Relaxed structures: Y2PtN2

In Y2PtN2, one N atom in 10 was replaced by C or O. All runs used one cell of 25 atoms, in which the atoms and the lattice relaxed.

Y2PtN2 (I4/mmm), relaxed in HSE06:
{"group": "I4/mmm", "cell": {"a": 3.43, "c": 12.68}, "sites": [["N", "4e", 0, 0, 0.1649], ["Pt", "2a", 0, 0, 0], ["Y", "4e", 0, 0, 0.3451]]}

C substituting for N in Y2PtN2 (I4/mmm), 1 in 10, relaxed in r2SCAN:
{"group": "I4", "cell": {"a": 7.74, "c": 12.661}, "sites": [["C", "2a", 0, 0, 0.9574], ["N", "2a", 0, 0, 0.6336], ["N", "8c", 0.0992, 0.299, 0.465], ["N", "8c", 0.1002, 0.3011, 0.1355], ["Pt", "2a", 0, 0, 0.8012], ["Pt", "8c", 0.101, 0.3003, 0.2999], ["Y", "2a", 0, 0, 0.1478], ["Y", "2a", 0, 0, 0.4536], ["Y", "8c", 0.1009, 0.2993, 0.6464], ["Y", "8c", 0.1026, 0.305, 0.9548]]}

C substituting for N in Y2PtN2 (I4/mmm), 1 in 10, relaxed in PBEsol:
{"group": "I4", "cell": {"a": 7.682, "c": 12.533}, "sites": [["C", "2a", 0, 0, 0.3579], ["N", "2a", 0, 0, 0.0342], ["N", "8c", 0.0992, 0.2991, 0.8646], ["N", "8c", 0.1001, 0.301, 0.5358], ["Pt", "2a", 0, 0, 0.2012], ["Pt", "8c", 0.1015, 0.3005, 0.6999], ["Y", "2a", 0, 0, 0.5484], ["Y", "2a", 0, 0, 0.8535], ["Y", "8c", 0.101, 0.2995, 0.0462], ["Y", "8c", 0.1026, 0.305, 0.3547]]}

C substituting for N in Y2PtN2 (I4/mmm), 1 in 10, relaxed in HSE06:
{"group": "I4", "cell": {"a": 7.713, "c": 12.66}, "sites": [["C", "2a", 0, 0, 0.3564], ["N", "2a", 0, 0, 0.0335], ["N", "8c", 0.0992, 0.2991, 0.8648], ["N", "8c", 0.1002, 0.301, 0.5358], ["Pt", "2a", 0, 0, 0.2008], ["Pt", "8c", 0.1008, 0.3003, 0.7], ["Y", "2a", 0, 0, 0.5471], ["Y", "2a", 0, 0, 0.8544], ["Y", "8c", 0.1009, 0.2991, 0.0457], ["Y", "8c", 0.1028, 0.3054, 0.3557]]}

O substituting for N in Y2PtN2 (I4/mmm), 1 in 10, relaxed in r2SCAN:
{"group": "I4", "cell": {"a": 7.679, "c": 12.67}, "sites": [["N", "2a", 0, 0, 0.037], ["N", "8c", 0.1, 0.298, 0.5333], ["N", "8c", 0.1001, 0.3012, 0.8648], ["O", "2a", 0, 0, 0.3677], ["Pt", "2a", 0, 0, 0.1985], ["Pt", "8c", 0.1006, 0.3001, 0.6994], ["Y", "2a", 0, 0, 0.5529], ["Y", "2a", 0, 0, 0.8544], ["Y", "8c", 0.1006, 0.3017, 0.0469], ["Y", "8c", 0.1021, 0.3032, 0.353]]}

O substituting for N in Y2PtN2 (I4/mmm), 1 in 10, relaxed in PBEsol:
{"group": "I4", "cell": {"a": 7.624, "c": 12.548}, "sites": [["N", "2a", 0, 0, 0.0372], ["N", "8c", 0.1, 0.2981, 0.5336], ["N", "8c", 0.1002, 0.3012, 0.8645], ["O", "2a", 0, 0, 0.3675], ["Pt", "2a", 0, 0, 0.1986], ["Pt", "8c", 0.1005, 0.3001, 0.6995], ["Y", "2a", 0, 0, 0.5523], ["Y", "2a", 0, 0, 0.8549], ["Y", "8c", 0.1004, 0.3017, 0.0465], ["Y", "8c", 0.102, 0.3029, 0.3533]]}

O substituting for N in Y2PtN2 (I4/mmm), 1 in 10, relaxed in HSE06:
{"group": "I4", "cell": {"a": 7.657, "c": 12.648}, "sites": [["N", "2a", 0, 0, 0.0373], ["N", "8c", 0.1, 0.2979, 0.5335], ["N", "8c", 0.1002, 0.3013, 0.8646], ["O", "2a", 0, 0, 0.3671], ["Pt", "2a", 0, 0, 0.1989], ["Pt", "8c", 0.1006, 0.3001, 0.6994], ["Y", "2a", 0, 0, 0.5524], ["Y", "2a", 0, 0, 0.8549], ["Y", "8c", 0.1006, 0.3016, 0.0464], ["Y", "8c", 0.1023, 0.3036, 0.3535]]}
